Relaxed structures: LuTaO4

In LuTaO4, a fraction x of the Lu atoms was replaced by Sc. Every composition used one cell of 12 atoms with 2 of these sites, and the atoms and the lattice relaxed.

LuTaO4 (C2/m), relaxed in PBE (VASP):
{"group": "C2/m", "cell": {"a": 13.433, "b": 3.983, "c": 7.101, "beta": 106.69}, "sites": [["Lu", "4i", 0.1945, 0, 0.7871], ["O", "4i", 0.0504, 0, 0.8703], ["O", "4i", 0.1236, 0.5, 0.1914], ["O", "4i", 0.1322, 0, 0.4757], ["O", "4i", 0.2429, 0, 0.1441], ["Ta", "4i", 0.0992, 0, 0.2054]]}

LuScTa2O8 (Cm), relaxed in r2SCAN (VASP):
{"group": "Cm", "cell": {"a": 13.144, "b": 3.932, "c": 6.946, "beta": 106.87}, "sites": [["Lu", "2a", 0.3043, 0.5, 0.206], ["O", "2a", 0.0527, 0, 0.8677], ["O", "2a", 0.1244, 0.5, 0.1979], ["O", "2a", 0.1378, 0, 0.489], ["O", "2a", 0.2422, 0, 0.1371], ["O", "2a", 0.2504, 0.5, 0.8477], ["O", "2a", 0.37, 0.5, 0.5197], ["O", "2a", 0.3715, 0, 0.8103], ["O", "2a", 0.4501, 0.5, 0.1285], ["Sc", "2a", 0.1953, 0, 0.7914], ["Ta", "2a", 0.1013, 0, 0.2123], ["Ta", "2a", 0.4, 0.5, 0.7924]]}

LuScTa2O8 (Cm), relaxed in PBE (VASP):
{"group": "Cm", "cell": {"a": 13.231, "b": 3.956, "c": 6.992, "beta": 106.81}, "sites": [["Lu", "2a", 0.3044, 0.5, 0.2065], ["O", "2a", 0.0528, 0, 0.8671], ["O", "2a", 0.124, 0.5, 0.1993], ["O", "2a", 0.1372, 0, 0.4893], ["O", "2a", 0.2422, 0, 0.1382], ["O", "2a", 0.2503, 0.5, 0.8465], ["O", "2a", 0.3705, 0.5, 0.5197], ["O", "2a", 0.3717, 0, 0.8092], ["O", "2a", 0.4501, 0.5, 0.1289], ["Sc", "2a", 0.1952, 0, 0.7902], ["Ta", "2a", 0.1012, 0, 0.2127], ["Ta", "2a", 0.4003, 0.5, 0.7921]]}

ScTaO4 (C2/m), relaxed in r2SCAN (VASP):
{"group": "C2/m", "cell": {"a": 12.92, "b": 3.908, "c": 6.848, "beta": 107.18}, "sites": [["O", "4i", 0.0525, 0, 0.869], ["O", "4i", 0.1291, 0.5, 0.1967], ["O", "4i", 0.1355, 0, 0.4932], ["O", "4i", 0.2497, 0, 0.1464], ["Sc", "4i", 0.1965, 0, 0.7979], ["Ta", "4i", 0.1023, 0, 0.2145]]}

ScTaO4 (C2/m), relaxed in PBE (VASP):
{"group": "C2/m", "cell": {"a": 13.0, "b": 3.93, "c": 6.889, "beta": 107.12}, "sites": [["O", "4i", 0.0525, 0, 0.8684], ["O", "4i", 0.129, 0.5, 0.1979], ["O", "4i", 0.1351, 0, 0.4936], ["O", "4i", 0.2499, 0, 0.1472], ["Sc", "4i", 0.1964, 0, 0.7973], ["Ta", "4i", 0.1022, 0, 0.2147]]}
